Relaxed structures: Ti3PtSi4

In Ti3PtSi4, every Ti atom was replaced by Nb, Hf or Ta. Each began in the structure of Ti3PtSi4, and the atoms and the lattice relaxed within its symmetry.

Hf3PtSi4 (Pm), held on the lattice of Ti3PtSi4, relaxed in PBEsol:
{"group": "Pm", "cell": {"a": 4.922, "b": 3.716, "c": 6.332, "beta": 91.6}, "sites": [["Hf", "1a", 0.6415, 0, 0.6733], ["Hf", "1a", 0.8659, 0, 0.1765], ["Hf", "1b", 0.3814, 0.5, 0.3153], ["Pt", "1b", 0.1115, 0.5, 0.8453], ["Si", "1a", 0.1449, 0, 0.5616], ["Si", "1a", 0.3479, 0, 0.024], ["Si", "1b", 0.6357, 0.5, 0.947], ["Si", "1b", 0.8713, 0.5, 0.4569]]}
